Relaxed structures: Sc4ZrO

A uniaxial stress strained Sc4ZrO along [100]. Positive strain is tensile. Indices refer to the conventional cell of the ordered crystal (C2/c). The atoms and the rest of the lattice relaxed, so that the only stress is the imposed one.

Sc4ZrO (C2/c), relaxed in PBEsol (VASP):
{"group": "C2/c", "cell": {"a": 14.128, "b": 5.615, "c": 5.979, "beta": 104.66}, "sites": [["O", "4c", 0.25, 0.25, 0], ["Sc", "8f", 0.1001, 0.0966, 0.9416], ["Sc", "8f", 0.2027, 0.4315, 0.6562], ["Zr", "4e", 0, 0.3994, 0.25]]}

Sc4ZrO (C2/c), +1.5% uniaxial strain along [100], relaxed in r2SCAN (VASP):
{"group": "C2/c", "cell": {"a": 14.548, "b": 5.675, "c": 6.061, "beta": 105.43}, "sites": [["O", "4c", 0.25, 0.25, 0], ["Sc", "8f", 0.1008, 0.0976, 0.9365], ["Sc", "8f", 0.2029, 0.4345, 0.6577], ["Zr", "4e", 0, 0.396, 0.25]]}

Sc4ZrO (C2/c), +1.5% uniaxial strain along [100], relaxed in PBEsol (VASP):
{"group": "C2/c", "cell": {"a": 14.339, "b": 5.597, "c": 5.963, "beta": 105.0}, "sites": [["O", "4c", 0.25, 0.25, 0], ["Sc", "8f", 0.1005, 0.096, 0.9403], ["Sc", "8f", 0.2028, 0.4321, 0.6563], ["Zr", "4e", 0, 0.4, 0.25]]}

Sc4ZrO (C2/c), +3% uniaxial strain along [100], relaxed in r2SCAN (VASP):
{"group": "C2/c", "cell": {"a": 14.763, "b": 5.656, "c": 6.048, "beta": 105.76}, "sites": [["O", "4c", 0.25, 0.25, 0], ["Sc", "8f", 0.1012, 0.097, 0.935], ["Sc", "8f", 0.2031, 0.4352, 0.658], ["Zr", "4e", 0, 0.3967, 0.25]]}

Sc4ZrO (C2/c), +3% uniaxial strain along [100], relaxed in PBEsol (VASP):
{"group": "C2/c", "cell": {"a": 14.551, "b": 5.579, "c": 5.949, "beta": 105.37}, "sites": [["O", "4c", 0.25, 0.25, 0], ["Sc", "8f", 0.1008, 0.0957, 0.9388], ["Sc", "8f", 0.2029, 0.4326, 0.6564], ["Zr", "4e", 0, 0.4002, 0.25]]}

Sc4ZrO (C2/c), +4.5% uniaxial strain along [100], relaxed in r2SCAN (VASP):
{"group": "C2/c", "cell": {"a": 14.978, "b": 5.638, "c": 6.034, "beta": 106.12}, "sites": [["O", "4c", 0.25, 0.25, 0], ["Sc", "8f", 0.1016, 0.0967, 0.9334], ["Sc", "8f", 0.2033, 0.4358, 0.6582], ["Zr", "4e", 0, 0.3971, 0.25]]}

Sc4ZrO (C2/c), +4.5% uniaxial strain along [100], relaxed in PBEsol (VASP):
{"group": "C2/c", "cell": {"a": 14.763, "b": 5.563, "c": 5.937, "beta": 105.8}, "sites": [["O", "4c", 0.25, 0.25, 0], ["Sc", "8f", 0.1011, 0.0957, 0.937], ["Sc", "8f", 0.2032, 0.4332, 0.6566], ["Zr", "4e", 0, 0.4, 0.25]]}

Sc4ZrO (C2/c), +4.5% uniaxial strain along [100], other dimensions held, relaxed in r2SCAN (VASP):
{"group": "C2/c", "cell": {"a": 14.978, "b": 5.695, "c": 6.094, "beta": 105.75}, "sites": [["O", "4c", 0.25, 0.25, 0], ["Sc", "8f", 0.1018, 0.0969, 0.9345], ["Sc", "8f", 0.2034, 0.4367, 0.6592], ["Zr", "4e", 0, 0.3977, 0.25]]}

Sc4ZrO (C2/c), +4.5% uniaxial strain along [100], other dimensions held, relaxed in PBEsol (VASP):
{"group": "C2/c", "cell": {"a": 14.763, "b": 5.616, "c": 5.997, "beta": 105.29}, "sites": [["O", "4c", 0.25, 0.25, 0], ["Sc", "8f", 0.1014, 0.0954, 0.9383], ["Sc", "8f", 0.2033, 0.4343, 0.658], ["Zr", "4e", 0, 0.4011, 0.25]]}
